Relaxed structures: GeO2

Biaxial strain was applied to GeO2 in the (001) plane. Positive strain is tensile. The atoms and the rest of the lattice relaxed, so that the only stress is the imposed one.

GeO2 (C2/c), -0.8% biaxial strain in the (001) plane, relaxed in PBE (VASP):
{"group": "C2/c", "cell": {"a": 9.167, "b": 5.024, "c": 9.28, "beta": 113.44}, "sites": [["Ge", "8f", 0.1887, 0.1113, 0.814], ["O", "4c", 0.25, 0.25, 0], ["O", "4e", 0, 0.042, 0.25], ["O", "8f", 0.1738, 0.3564, 0.6719]]}

GeO2 (C2/c), +0.8% biaxial strain in the (001) plane, relaxed in PBE (VASP):
{"group": "C2/c", "cell": {"a": 9.315, "b": 5.105, "c": 9.237, "beta": 113.43}, "sites": [["Ge", "8f", 0.188, 0.1147, 0.8126], ["O", "4c", 0.25, 0.25, 0], ["O", "4e", 0, 0.0272, 0.25], ["O", "8f", 0.1803, 0.3566, 0.6724]]}

GeO2 (C2/c), +1.6% biaxial strain in the (001) plane, relaxed in PBE (VASP):
{"group": "C2/c", "cell": {"a": 9.389, "b": 5.146, "c": 9.223, "beta": 113.42}, "sites": [["Ge", "8f", 0.1877, 0.117, 0.8119], ["O", "4c", 0.25, 0.25, 0], ["O", "4e", 0, 0.0193, 0.25], ["O", "8f", 0.1836, 0.3573, 0.673]]}

GeO2 (C2/c), +1.6% biaxial strain in the (001) plane, other dimensions held, relaxed in PBE (VASP):
{"group": "C2/c", "cell": {"a": 9.389, "b": 5.146, "c": 9.279, "beta": 113.78}, "sites": [["Ge", "8f", 0.1879, 0.1194, 0.812], ["O", "4c", 0.25, 0.25, 0], ["O", "4e", 0, 0.0178, 0.25], ["O", "8f", 0.1828, 0.3612, 0.6742]]}
